Relaxed structures: BaCdBiF

Superlattices of BaCdBiF and BaCdAsF were built with (100) interfaces. Each has n planes of Bi and then n of As, and n was varied. Indices refer to the conventional cell of the ordered crystal (P4/nmm). Each stands free: its atoms and lattice relaxed, so the two kinds of layer share one in-plane lattice. The two pure crystals are given unstrained, in the same structure.

BaCdAsF (P4/nmm), relaxed in PBE:
{"group": "P4/nmm", "origin": 2, "cell": {"a": 4.454, "c": 9.665}, "sites": [["As", "2c", 0.25, 0.25, 0.1771], ["Ba", "2c", 0.25, 0.25, 0.6538], ["Cd", "2a", 0.25, 0.75, 0], ["F", "2b", 0.25, 0.75, 0.5]]}
